Crystal record: Ta2V2Si4Sb3P (I4mm)

This crystal was derived from TaVSi2As2 (P4mm) by replacing As by Sb, then replacing 25% of the Sb by P in an ordered pattern.

Method
We optimised the atoms and lattice with plane-wave r2SCAN in our DFT code, keeping the symmetry. For comparison we relaxed it with the hybrid HISS (our DFT code) and PBEsol (our DFT code).

Computing times, on virtual CPUs of a shared Intel Xeon server
Method | k-points | One run
r2SCAN (our DFT code) | 6×6×6 | 2.3 min on 1 CPU
PBEsol (our DFT code) | 6×6×6 | 76 s on 1 CPU
LAK (VASP) | 6×6×6 | not given
HISS (our DFT code) | 6×6×6 | 2.1 min on 8 CPUs
PBEsol+DMFT (w2dynamics) | 8×8×8 | not given
One run is the wall time to compute the 12-atom cell from scratch, at fixed geometry with those k-points, plus any analysis of its bands, orbitals and charges, which differs between methods. DMFT's k-points and times are for primitive cells, which can have fewer atoms, and one run covers its bands and all the iterations of its loop.

The formation energy's elemental references include orthorhombic P. HISS tends to make a metal's bands too wide and its moments too large, so a GGA is often nearer to measurement. HISS is a doubly range-separated hybrid on PBE, with exact exchange only at middle range. The density of states is a broadened average over interpolated bands, and can be 20% or more from the value at the Fermi level itself.

Structure
Tetragonal, I4mm (No. 107), with a = 5.010 Å, c = 15.833 Å
Si 8c (0.250, 0.250, 0.3678)
V 4b (0, 1/2, 0.2509)
P 2a (0, 0, 0.1903)
Sb 2a (0, 0, 0.6872), 4b (0, 1/2, 0.0721)
Ta 2a (0, 0, 0.9927), 2a (0, 0, 0.4915)

Properties
Formation energy (eV/atom): r2SCAN gives −0.305, PBEsol gives −0.382
Volume per atom (Å³): r2SCAN gives 16.56, HISS gives 16.09, PBEsol gives 16.26
Bulk modulus (GPa): PBEsol gives 152
Density of states within 0.4 eV of E_F (states/eV per atom): r2SCAN gives 0.25, HISS gives 0.14, PBEsol gives 0.31
Shear modulus (GPa): PBEsol gives 106
Debye temperature from elasticity (K): PBEsol gives 466

It has no band gap in r2SCAN, and the states at the Fermi level are mainly V d and Ta d. It has none in HISS either. The machine-learned potential SevenNet-0 has no result, as it relaxes the crystal to another structure. Dynamical mean-field theory (PBEsol+DMFT in w2dynamics; U = 4.9 eV and J = 0.64 eV on V d; a static U of 2 eV on P p and 2 eV on Sb p) describes the paramagnet at 600 K. Such results depend on U and J, and some true Mott insulators stay metals. The paramagnet is a Fermi liquid. It has a mass enhancement of 1.1 and no large unscreened d moment.

Stability
At 0 K, r2SCAN finds no imaginary vibration at the zone centre. Its r2SCAN energy of mixing from TaVSi2Sb2 and TaVSi2P2 in the P4mm structure is +67 meV/atom.